Relaxed structures: SiGe

In SiGe, every Ge atom was replaced by C or Sn. Each began in the structure of SiGe, and the atoms and the lattice relaxed within its symmetry.

SiC (Pmma), unstable to distortion according to a learned potential, relaxed in PBE (GPAW):
{"group": "Pmma", "cell": {"a": 2.823, "b": 2.584, "c": 12.1}, "sites": [["C", "2e", 0.25, 0, 0.0382], ["C", "2f", 0.25, 0.5, 0.1082], ["Si", "2e", 0.25, 0, 0.614], ["Si", "2f", 0.25, 0.5, 0.7882]]}

SnSi (Pmma), relaxed in PBE (GPAW):
{"group": "Pmma", "cell": {"a": 4.284, "b": 4.209, "c": 12.22}, "sites": [["Si", "2e", 0.25, 0, 0.5504], ["Si", "2f", 0.25, 0.5, 0.6536], ["Sn", "2e", 0.25, 0, 0.0723], ["Sn", "2f", 0.25, 0.5, 0.2229]]}
